Relaxed structures: MgPb

Films of MgPb with (100) faces were cut to different thicknesses. Each has the bulk's composition, and bare surfaces. Indices refer to the conventional cell of the ordered crystal (Pmma). On the cubic axes of the simpler crystal in which Mg and Pb aren't told apart, (100) is of the type {110}. The in-plane lattice was held at the bulk's, and all atoms relaxed.

MgPb (Pmma), relaxed in PBEsol (GPAW):
{"group": "Pmma", "cell": {"a": 5.327, "b": 3.536, "c": 5.327}, "sites": [["Mg", "2f", 0.25, 0.5, 0.7534], ["Pb", "2e", 0.25, 0, 0.2531]]}

MgPb (Pmma), relaxed in PBE (VASP):
{"group": "Pmma", "cell": {"a": 5.427, "b": 3.606, "c": 5.427}, "sites": [["Mg", "2f", 0.25, 0.5, 0.7548], ["Pb", "2e", 0.25, 0, 0.2541]]}

The (100) surface of MgPb (Pmma), 8.0 Å film, relaxed in PBEsol (GPAW):
6
Lattice="3.536 0 0 0 5.3237 0 0 0 18.3342" pbc="T T F"
Mg 1.768 1.312 6.533
Pb 0 3.974 6.543
Pb 0 1.355 9.167
Mg 1.768 4.017 9.167
Mg 1.768 1.312 11.801
Pb 0 3.974 11.791

The (100) surface of MgPb (Pmma), 10.7 Å film, relaxed in PBEsol (GPAW):
8
Lattice="3.536 0 0 0 5.3237 0 0 0 21.0014" pbc="T T F"
Mg 1.768 1.333 6.572
Pb 0 3.995 6.599
Pb 0 1.338 9.193
Mg 1.768 4.002 9.17
Mg 1.768 1.322 11.831
Pb 0 3.985 11.808
Pb 0 1.329 14.402
Mg 1.768 3.991 14.429

The (100) surface of MgPb (Pmma), 13.3 Å film, relaxed in PBEsol (GPAW):
10
Lattice="3.536 0 0 0 5.3237 0 0 0 23.6685" pbc="T T F"
Pb 0 3.975 6.523
Mg 1.768 1.314 6.58
Pb 0 1.357 9.216
Mg 1.768 4.02 9.158
Mg 1.768 1.296 11.834
Pb 0 3.962 11.834
Pb 0 1.357 14.452
Mg 1.768 4.02 14.511
Mg 1.768 1.314 17.089
Pb 0 3.975 17.145

The (100) surface of MgPb (Pmma), 16.0 Å film, relaxed in PBEsol (GPAW):
12
Lattice="3.536 0 0 0 5.3237 0 0 0 26.3356" pbc="T T F"
Pb 0 4.378 6.513
Mg 1.768 1.696 6.58
Mg 1.768 3.809 9.138
Pb 0 1.135 9.2
Pb 0 3.751 11.842
Mg 1.768 1.069 11.857
Pb 0 1.573 14.494
Mg 1.768 4.255 14.479
Pb 0 4.189 17.136
Mg 1.768 1.515 17.198
Pb 0 0.946 19.823
Mg 1.768 3.628 19.755

The (100) surface of MgPb (Pmma), 16.0 Å film, relaxed in PBE (VASP):
12
Lattice="3.6059 0 0 0 5.4284 0 0 0 26.3356" pbc="T T F"
Pb 0 4.519 6.364
Mg 1.803 1.774 6.495
Mg 1.803 3.875 9.039
Pb 0 1.134 9.151
Pb 0 3.809 11.807
Mg 1.803 1.066 11.86
Pb 0 1.619 14.529
Mg 1.803 4.362 14.476
Pb 0 4.295 17.185
Mg 1.803 1.554 17.297
Mg 1.803 3.654 19.84
Pb 0 0.909 19.972
